Relaxed structures: In2GaNSb2

Films of In2GaNSb2 with (100) faces were cut to different thicknesses. Each has the bulk's composition, and bare surfaces. Indices refer to the conventional cell of the ordered crystal (I-4m2). The in-plane lattice was held at the bulk's, and all atoms relaxed.

In2GaNSb2 (I-4m2), relaxed in PBEsol (VASP):
{"group": "I-4m2", "cell": {"a": 4.076, "c": 18.229}, "sites": [["Ga", "2a", 0, 0, 0], ["In", "4e", 0, 0, 0.3047], ["N", "2c", 0, 0.5, 0.25], ["Sb", "4f", 0, 0.5, 0.5881]]}

The (100) surface of In2GaNSb2 (I-4m2), 4.1 Å film, relaxed in PBEsol (VASP):
12
Lattice="4.0754 0 0 0 18.2376 0 0 0 15.0406" pbc="T T F"
Sb 0 17.13 5.294
Sb 0 9.801 5.948
In 2.038 15.392 6.09
In 0 12.582 6.475
N 2.038 13.391 6.513
Ga 2.038 9.213 7.443
Ga 0 0.095 7.598
N 0 4.273 8.528
In 2.038 3.464 8.565
In 0 6.273 8.951
Sb 2.038 0.682 9.092
Sb 2.038 8.011 9.747

The (100) surface of In2GaNSb2 (I-4m2), 6.1 Å film, relaxed in PBEsol (VASP) (doubtful: the cell's symmetry or starting geometry may have kept it from a lower structure):
18
Lattice="4.0754 0 0 0 18.2376 0 0 0 17.0812" pbc="T T F"
Sb 0 11.039 5.99
Sb 0 16.536 6.091
N 0 4.345 6.742
In 2.038 3.538 6.789
In 2.038 14.831 6.934
Ga 2.038 9.776 7.015
Sb 2.038 1.173 8.541
In 0 5.534 8.541
Sb 2.038 7.59 8.541
In 0 12.279 8.541
N 2.038 13.441 8.541
Ga 0 17.672 8.541
Ga 2.038 9.776 10.066
In 2.038 14.831 10.147
In 2.038 3.538 10.293
N 0 4.345 10.339
Sb 0 16.536 10.99
Sb 0 11.039 11.091

The (100) surface of In2GaNSb2 (I-4m2), 8.2 Å film, relaxed in PBEsol (VASP):
24
Lattice="4.0754 0 0 0 18.2376 0 0 0 19.1218" pbc="T T F"
Sb 0 15.999 6.111
In 2.038 3.812 6.393
N 0 4.533 6.475
Sb 0 11.304 6.475
Ga 2.038 9.863 7.177
In 2.038 14.676 7.495
Sb 2.038 1.291 7.791
Ga 0 17.865 8.009
In 0 5.746 8.21
Sb 2.038 7.685 8.627
In 0 12.323 9.166
N 2.038 13.448 9.211
N 0 4.33 9.911
In 2.038 3.204 9.956
Sb 0 16.804 10.494
In 2.038 14.865 10.912
Ga 2.038 8.746 11.112
Sb 0 10.41 11.331
In 0 5.557 11.627
Ga 0 0.744 11.944
Sb 2.038 2.185 12.647
N 2.038 13.652 12.647
In 0 12.931 12.729
Sb 2.038 6.88 13.011
